Relaxed structures: In4TeSeS2

Biaxial strain was applied to In4TeSeS2 in the (0001) plane. Positive strain is tensile. The atoms and the rest of the lattice relaxed, so that the only stress is the imposed one.

In4TeSeS2 (P3m1), relaxed in PBE+D3(BJ) (VASP):
{"group": "P3m1", "cell": {"a": 4.033, "c": 33.214}, "sites": [["In", "1a", 0, 0, 0.3325], ["In", "1a", 0, 0, 0.417], ["In", "1a", 0, 0, 0.8248], ["In", "1a", 0, 0, 0.9091], ["In", "1c", "2/3", "1/3", 0.0887], ["In", "1c", "2/3", "1/3", 0.1724], ["In", "1c", "2/3", "1/3", 0.5896], ["In", "1c", "2/3", "1/3", 0.6735], ["S", "1a", 0, 0, 0.7064], ["S", "1c", "2/3", "1/3", 0.2997], ["S", "1c", "2/3", "1/3", 0.4501], ["S", "1c", "2/3", "1/3", 0.7922], ["Se", "1a", 0, 0, 0.2112], ["Se", "1c", "2/3", "1/3", 0.9481], ["Te", "1a", 0, 0, 0.0419], ["Te", "1a", 0, 0, 0.5429]]}

In4TeSeS2 (P3m1), +1% biaxial strain in the (0001) plane, relaxed in PBE+D3(BJ) (VASP):
{"group": "P3m1", "cell": {"a": 4.074, "c": 32.957}, "sites": [["In", "1a", 0, 0, 0.3321], ["In", "1a", 0, 0, 0.4173], ["In", "1a", 0, 0, 0.824], ["In", "1a", 0, 0, 0.9091], ["In", "1c", "2/3", "1/3", 0.0885], ["In", "1c", "2/3", "1/3", 0.173], ["In", "1c", "2/3", "1/3", 0.5895], ["In", "1c", "2/3", "1/3", 0.6741], ["S", "1a", 0, 0, 0.7064], ["S", "1c", "2/3", "1/3", 0.2999], ["S", "1c", "2/3", "1/3", 0.45], ["S", "1c", "2/3", "1/3", 0.7921], ["Se", "1a", 0, 0, 0.2113], ["Se", "1c", "2/3", "1/3", 0.9477], ["Te", "1a", 0, 0, 0.042], ["Te", "1a", 0, 0, 0.5431]]}

In4TeSeS2 (P3m1), +2% biaxial strain in the (0001) plane, relaxed in PBE+D3(BJ) (VASP):
{"group": "P3m1", "cell": {"a": 4.114, "c": 32.653}, "sites": [["In", "1a", 0, 0, 0.3317], ["In", "1a", 0, 0, 0.4178], ["In", "1a", 0, 0, 0.8231], ["In", "1a", 0, 0, 0.9091], ["In", "1c", "2/3", "1/3", 0.0881], ["In", "1c", "2/3", "1/3", 0.1735], ["In", "1c", "2/3", "1/3", 0.5893], ["In", "1c", "2/3", "1/3", 0.6749], ["S", "1a", 0, 0, 0.7066], ["S", "1c", "2/3", "1/3", 0.3001], ["S", "1c", "2/3", "1/3", 0.4499], ["S", "1c", "2/3", "1/3", 0.7918], ["Se", "1a", 0, 0, 0.2114], ["Se", "1c", "2/3", "1/3", 0.9473], ["Te", "1a", 0, 0, 0.0419], ["Te", "1a", 0, 0, 0.5433]]}

In4TeSeS2 (P3m1), +3% biaxial strain in the (0001) plane, relaxed in PBE+D3(BJ) (VASP):
{"group": "P3m1", "cell": {"a": 4.154, "c": 32.344}, "sites": [["In", "1a", 0, 0, 0.3313], ["In", "1a", 0, 0, 0.4184], ["In", "1a", 0, 0, 0.8218], ["In", "1a", 0, 0, 0.9087], ["In", "1c", "2/3", "1/3", 0.088], ["In", "1c", "2/3", "1/3", 0.1743], ["In", "1c", "2/3", "1/3", 0.5894], ["In", "1c", "2/3", "1/3", 0.6759], ["S", "1a", 0, 0, 0.7069], ["S", "1c", "2/3", "1/3", 0.3003], ["S", "1c", "2/3", "1/3", 0.4499], ["S", "1c", "2/3", "1/3", 0.7912], ["Se", "1a", 0, 0, 0.2118], ["Se", "1c", "2/3", "1/3", 0.9466], ["Te", "1a", 0, 0, 0.042], ["Te", "1a", 0, 0, 0.5436]]}

In4TeSeS2 (P3m1), +3% biaxial strain in the (0001) plane, other dimensions held, relaxed in PBE+D3(BJ) (VASP):
{"group": "P3m1", "cell": {"a": 4.154, "c": 33.214}, "sites": [["In", "1a", 0, 0, 0.3322], ["In", "1a", 0, 0, 0.4174], ["In", "1a", 0, 0, 0.8233], ["In", "1a", 0, 0, 0.9083], ["In", "1c", "2/3", "1/3", 0.0887], ["In", "1c", "2/3", "1/3", 0.1731], ["In", "1c", "2/3", "1/3", 0.59], ["In", "1c", "2/3", "1/3", 0.6746], ["S", "1a", 0, 0, 0.7054], ["S", "1c", "2/3", "1/3", 0.3015], ["S", "1c", "2/3", "1/3", 0.4485], ["S", "1c", "2/3", "1/3", 0.7928], ["Se", "1a", 0, 0, 0.21], ["Se", "1c", "2/3", "1/3", 0.9454], ["Te", "1a", 0, 0, 0.0436], ["Te", "1a", 0, 0, 0.5451]]}
